Relaxed structures: Sn3Br4I2

Biaxial strain was applied to Sn3Br4I2 in the (0001) plane. Positive strain is tensile. Indices refer to the conventional cell of the ordered crystal (P-3m1). The atoms and the rest of the lattice relaxed, so that the only stress is the imposed one.

Sn3Br4I2 (P-3m1), relaxed in r2SCAN+rVV10 (VASP):
{"group": "P-3m1", "cell": {"a": 4.385, "c": 19.56}, "sites": [["Br", "2c", 0, 0, 0.2327], ["Br", "2d", "1/3", "2/3", 0.0827], ["I", "2d", "1/3", "2/3", 0.587], ["Sn", "1a", 0, 0, 0], ["Sn", "2d", "1/3", "2/3", 0.3145]]}

Sn3Br4I2 (P-3m1), relaxed in rev-vdW-DF2 (VASP):
{"group": "P-3m1", "cell": {"a": 4.388, "c": 19.658}, "sites": [["Br", "2c", 0, 0, 0.2333], ["Br", "2d", "1/3", "2/3", 0.0837], ["I", "2d", "1/3", "2/3", 0.585], ["Sn", "1a", 0, 0, 0], ["Sn", "2d", "1/3", "2/3", 0.316]]}

Sn3Br4I2 (P-3m1), -2% biaxial strain in the (0001) plane, relaxed in r2SCAN+rVV10 (VASP):
{"group": "P-3m1", "cell": {"a": 4.297, "c": 20.021}, "sites": [["Br", "2c", 0, 0, 0.2331], ["Br", "2d", "1/3", "2/3", 0.0837], ["I", "2d", "1/3", "2/3", 0.5856], ["Sn", "1a", 0, 0, 0], ["Sn", "2d", "1/3", "2/3", 0.316]]}

Sn3Br4I2 (P-3m1), -2% biaxial strain in the (0001) plane, relaxed in rev-vdW-DF2 (VASP):
{"group": "P-3m1", "cell": {"a": 4.3, "c": 20.089}, "sites": [["Br", "2c", 0, 0, 0.2334], ["Br", "2d", "1/3", "2/3", 0.0846], ["I", "2d", "1/3", "2/3", 0.5837], ["Sn", "1a", 0, 0, 0], ["Sn", "2d", "1/3", "2/3", 0.3172]]}

Sn3Br4I2 (P-3m1), -1% biaxial strain in the (0001) plane, relaxed in r2SCAN+rVV10 (VASP):
{"group": "P-3m1", "cell": {"a": 4.341, "c": 19.797}, "sites": [["Br", "2c", 0, 0, 0.2329], ["Br", "2d", "1/3", "2/3", 0.0832], ["I", "2d", "1/3", "2/3", 0.5863], ["Sn", "1a", 0, 0, 0], ["Sn", "2d", "1/3", "2/3", 0.3152]]}

Sn3Br4I2 (P-3m1), -1% biaxial strain in the (0001) plane, relaxed in rev-vdW-DF2 (VASP):
{"group": "P-3m1", "cell": {"a": 4.344, "c": 19.882}, "sites": [["Br", "2c", 0, 0, 0.2334], ["Br", "2d", "1/3", "2/3", 0.0842], ["I", "2d", "1/3", "2/3", 0.5843], ["Sn", "1a", 0, 0, 0], ["Sn", "2d", "1/3", "2/3", 0.3166]]}

Sn3Br4I2 (P-3m1), +1% biaxial strain in the (0001) plane, relaxed in r2SCAN+rVV10 (VASP):
{"group": "P-3m1", "cell": {"a": 4.429, "c": 19.314}, "sites": [["Br", "2c", 0, 0, 0.2324], ["Br", "2d", "1/3", "2/3", 0.0823], ["I", "2d", "1/3", "2/3", 0.5878], ["Sn", "1a", 0, 0, 0], ["Sn", "2d", "1/3", "2/3", 0.3137]]}

Sn3Br4I2 (P-3m1), +1% biaxial strain in the (0001) plane, relaxed in rev-vdW-DF2 (VASP):
{"group": "P-3m1", "cell": {"a": 4.432, "c": 19.426}, "sites": [["Br", "2c", 0, 0, 0.233], ["Br", "2d", "1/3", "2/3", 0.0833], ["I", "2d", "1/3", "2/3", 0.5857], ["Sn", "1a", 0, 0, 0], ["Sn", "2d", "1/3", "2/3", 0.3152]]}

Sn3Br4I2 (P-3m1), +2% biaxial strain in the (0001) plane, relaxed in r2SCAN+rVV10 (VASP):
{"group": "P-3m1", "cell": {"a": 4.473, "c": 19.054}, "sites": [["Br", "2c", 0, 0, 0.2319], ["Br", "2d", "1/3", "2/3", 0.0818], ["I", "2d", "1/3", "2/3", 0.5886], ["Sn", "1a", 0, 0, 0], ["Sn", "2d", "1/3", "2/3", 0.3127]]}

Sn3Br4I2 (P-3m1), +2% biaxial strain in the (0001) plane, relaxed in rev-vdW-DF2 (VASP):
{"group": "P-3m1", "cell": {"a": 4.476, "c": 19.197}, "sites": [["Br", "2c", 0, 0, 0.2329], ["Br", "2d", "1/3", "2/3", 0.0828], ["I", "2d", "1/3", "2/3", 0.5864], ["Sn", "1a", 0, 0, 0], ["Sn", "2d", "1/3", "2/3", 0.3145]]}

Sn3Br4I2 (P-3m1), +2% biaxial strain in the (0001) plane, other dimensions held, relaxed in r2SCAN+rVV10 (VASP):
{"group": "P-3m1", "cell": {"a": 4.473, "c": 19.559}, "sites": [["Br", "2c", 0, 0, 0.2341], ["Br", "2d", "1/3", "2/3", 0.0805], ["I", "2d", "1/3", "2/3", 0.5898], ["Sn", "1a", 0, 0, 0], ["Sn", "2d", "1/3", "2/3", 0.3136]]}

Sn3Br4I2 (P-3m1), +2% biaxial strain in the (0001) plane, other dimensions held, relaxed in rev-vdW-DF2 (VASP):
{"group": "P-3m1", "cell": {"a": 4.476, "c": 19.658}, "sites": [["Br", "2c", 0, 0, 0.2345], ["Br", "2d", "1/3", "2/3", 0.0815], ["I", "2d", "1/3", "2/3", 0.5878], ["Sn", "1a", 0, 0, 0], ["Sn", "2d", "1/3", "2/3", 0.3149]]}
